Relaxed structures: Mn2AlO6

Films of Mn2AlO6 with (10-10) faces were cut to different thicknesses. Each has the bulk's composition, and bare surfaces. Indices refer to the conventional cell of the ordered crystal (P-31m). The in-plane lattice was held at the bulk's, and all atoms relaxed.

Mn2AlO6 (P-31m), spin-polarized, relaxed in PBEsol:
{"group": "P-31m", "cell": {"a": 4.695, "c": 4.18}, "sites": [["Al", "1b", 0, 0, 0.5], ["Mn", "2c", "1/3", "2/3", 0], ["O", "6k", 0, 0.3413, 0.2444]]}

Mn2AlO6 (P-31m), spin-polarized, relaxed in r2SCAN+rVV10:
{"group": "P-31m", "cell": {"a": 4.718, "c": 4.151}, "sites": [["Al", "1b", 0, 0, 0.5], ["Mn", "2c", "1/3", "2/3", 0], ["O", "6k", 0, 0.3399, 0.2452]]}

The (10-10) surface of Mn2AlO6 (P-31m), 4.1 Å film, spin-polarized, relaxed in r2SCAN:
9
Lattice="4.7268 0 0 0 4.1661 0 0 0 15.7754" pbc="T T F"
O 1.344 1.123 6.442
O 3.382 3.043 6.442
Mn 0 0 6.605
O 3.849 0.953 7.888
Al 2.363 2.083 7.888
O 0.878 3.213 7.888
Mn 0 0 9.17
O 1.344 1.123 9.333
O 3.382 3.043 9.333

The (10-10) surface of Mn2AlO6 (P-31m), 4.1 Å film, spin-polarized, relaxed in PBEsol (doubtful):
9
Lattice="4.6947 0 0 0 4.1805 0 0 0 15.7754" pbc="T T F"
O 1.289 1.064 6.459
O 3.405 3.117 6.459
Mn 0 0 6.73
O 3.786 1.03 7.888
Al 2.347 2.09 7.888
O 0.909 3.151 7.888
Mn 0 0 9.046
O 1.289 1.064 9.317
O 3.405 3.117 9.317

The (10-10) surface of Mn2AlO6 (P-31m), 8.1 Å film, spin-polarized, relaxed in r2SCAN:
18
Lattice="4.7268 0 0 0 4.1661 0 0 0 19.8413" pbc="T T F"
O 1.351 1.061 6.399
O 3.376 3.105 6.399
Mn 0 0 6.682
Al 2.363 2.083 7.762
O 3.92 1 7.865
O 0.806 3.166 7.865
O 1.56 1.021 9.234
O 3.167 3.145 9.234
Mn 0 0 9.323
Mn 2.363 0 10.518
O 3.923 1.021 10.607
O 0.804 3.145 10.607
O 1.557 1 11.976
O 3.17 3.166 11.976
Al 0 2.083 12.079
Mn 2.363 0 13.16
O 3.714 1.061 13.443
O 1.013 3.105 13.443

The (10-10) surface of Mn2AlO6 (P-31m), 8.1 Å film, spin-polarized, relaxed in PBEsol:
18
Lattice="4.6947 0 0 0 4.1805 0 0 0 19.8413" pbc="T T F"
O 1.33 1.06 6.397
O 3.364 3.12 6.397
Mn 0 0 6.707
Al 2.347 2.09 7.732
O 3.896 1.003 7.879
O 0.798 3.177 7.879
O 1.548 1.028 9.239
O 3.147 3.152 9.239
Mn 0 0 9.329
Mn 2.347 0 10.513
O 3.895 1.028 10.602
O 0.799 3.152 10.602
O 1.549 1.003 11.962
O 3.146 3.177 11.962
Al 0 2.09 12.11
Mn 2.347 0 13.135
O 3.678 1.06 13.444
O 1.017 3.12 13.444

The (10-10) surface of Mn2AlO6 (P-31m), 12.2 Å film, spin-polarized, relaxed in r2SCAN:
27
Lattice="4.7268 0 0 0 4.1661 0 0 0 23.9072" pbc="T T F"
O 1.339 1.056 6.377
O 3.388 3.11 6.377
Mn 0 0 6.67
O 3.918 1 7.844
Al 2.363 2.083 7.796
O 0.809 3.166 7.844
O 1.557 1.02 9.223
O 3.17 3.146 9.223
Mn 0 0 9.309
Mn 2.363 0 10.584
O 3.924 1.023 10.567
O 0.803 3.143 10.567
O 1.603 1.014 11.954
Al 0 2.083 11.954
O 3.124 3.153 11.954
Mn 2.363 0 13.323
O 3.924 1.023 13.34
O 0.803 3.143 13.34
Mn 0 0 14.598
O 1.557 1.02 14.684
O 3.17 3.146 14.684
O 3.918 1 16.063
Al 2.363 2.083 16.111
O 0.809 3.166 16.063
Mn 0 0 17.237
O 1.339 1.056 17.53
O 3.388 3.11 17.53

The (10-10) surface of Mn2AlO6 (P-31m), 12.2 Å film, spin-polarized, relaxed in PBEsol:
27
Lattice="4.6947 0 0 0 4.1805 0 0 0 23.9072" pbc="T T F"
O 1.322 1.049 6.384
O 3.373 3.131 6.384
Mn 0 0 6.707
Al 2.347 2.09 7.786
O 3.896 1.007 7.864
O 0.799 3.174 7.864
O 1.546 1.024 9.235
O 3.149 3.157 9.235
Mn 0 0 9.321
Mn 2.347 0 10.588
O 3.894 1.029 10.568
O 0.8 3.151 10.568
O 1.593 1.013 11.954
Al 0 2.09 11.954
O 3.101 3.167 11.954
Mn 2.347 0 13.319
O 3.894 1.029 13.339
O 0.8 3.151 13.339
Mn 0 0 14.586
O 1.546 1.024 14.673
O 3.149 3.157 14.673
O 3.896 1.007 16.043
O 0.799 3.174 16.043
Al 2.347 2.09 16.121
Mn 0 0 17.2
O 1.322 1.049 17.523
O 3.373 3.131 17.523

The (10-10) surface of Mn2AlO6 (P-31m), 16.3 Å film, spin-polarized, relaxed in r2SCAN:
36
Lattice="4.7268 0 0 0 4.1661 0 0 0 27.973" pbc="T T F"
O 1.338 1.056 6.362
O 3.388 3.11 6.362
Mn 0 0 6.657
O 3.918 1 7.831
Al 2.363 2.083 7.78
O 0.809 3.166 7.831
O 1.557 1.02 9.208
O 3.17 3.146 9.208
Mn 0 0 9.297
Mn 2.363 0 10.564
O 3.925 1.022 10.556
O 0.802 3.144 10.556
O 1.605 1.016 11.935
O 3.122 3.15 11.935
Al 0 2.083 11.957
Mn 2.363 0 13.296
O 3.923 1.019 13.335
O 0.804 3.147 13.335
O 1.56 1.019 14.638
O 3.167 3.147 14.638
Mn 0 0 14.677
O 3.968 1.016 16.038
Al 2.363 2.083 16.016
O 0.758 3.15 16.038
Mn 0 0 17.409
O 1.561 1.022 17.418
O 3.166 3.144 17.418
Mn 2.363 0 18.676
O 3.921 1.02 18.765
O 0.806 3.146 18.765
O 1.554 1 20.142
O 3.173 3.166 20.142
Al 0 2.083 20.193
Mn 2.363 0 21.316
O 3.702 1.056 21.611
O 1.025 3.11 21.611

The (10-10) surface of Mn2AlO6 (P-31m), 16.3 Å film, spin-polarized, relaxed in PBEsol:
36
Lattice="4.6947 0 0 0 4.1805 0 0 0 27.973" pbc="T T F"
O 1.321 1.047 6.384
O 3.374 3.133 6.384
Mn 0 0 6.709
Al 2.347 2.09 7.788
O 3.895 1.008 7.867
O 0.799 3.173 7.867
O 1.545 1.024 9.234
O 3.149 3.157 9.234
Mn 0 0 9.327
Mn 2.347 0 10.587
O 3.895 1.03 10.568
O 0.8 3.151 10.568
O 1.598 1.017 11.941
O 3.097 3.163 11.941
Al 0 2.09 11.98
Mn 2.347 0 13.305
O 3.893 1.021 13.343
O 0.802 3.159 13.343
O 1.545 1.021 14.63
O 3.149 3.159 14.63
Mn 0 0 14.668
O 3.945 1.017 16.032
Al 2.347 2.09 15.993
O 0.749 3.163 16.032
Mn 0 0 17.386
O 1.548 1.03 17.405
O 3.147 3.151 17.405
Mn 2.347 0 18.647
O 3.893 1.024 18.739
O 0.802 3.157 18.739
O 1.548 1.008 20.106
O 3.147 3.173 20.106
Al 0 2.09 20.185
Mn 2.347 0 21.264
O 3.668 1.047 21.589
O 1.026 3.133 21.589

The (10-10) surface of Mn2AlO6 (P-31m), 16.3 Å film, spin-polarized, relaxed in r2SCAN+rVV10:
36
Lattice="4.7184 0 0 0 4.1506 0 0 0 27.973" pbc="T T F"
O 1.343 1.053 6.374
O 3.376 3.098 6.374
Mn 0 0 6.665
O 3.914 0.999 7.842
Al 2.359 2.075 7.783
O 0.805 3.152 7.842
O 1.555 1.02 9.216
O 3.163 3.131 9.216
Mn 0 0 9.303
Mn 2.359 0 10.57
O 3.917 1.021 10.561
O 0.801 3.129 10.561
O 1.602 1.016 11.938
O 3.116 3.135 11.938
Al 0 2.075 11.96
Mn 2.359 0 13.297
O 3.916 1.018 13.336
O 0.803 3.133 13.336
O 1.557 1.018 14.637
O 3.162 3.133 14.637
Mn 0 0 14.676
O 3.961 1.016 16.035
Al 2.359 2.075 16.013
O 0.757 3.135 16.035
Mn 0 0 17.403
O 1.558 1.021 17.412
O 3.16 3.129 17.412
Mn 2.359 0 18.67
O 3.914 1.02 18.757
O 0.804 3.131 18.757
O 1.554 0.999 20.131
O 3.164 3.152 20.131
Al 0 2.075 20.19
Mn 2.359 0 21.308
O 3.702 1.053 21.599
O 1.017 3.098 21.599
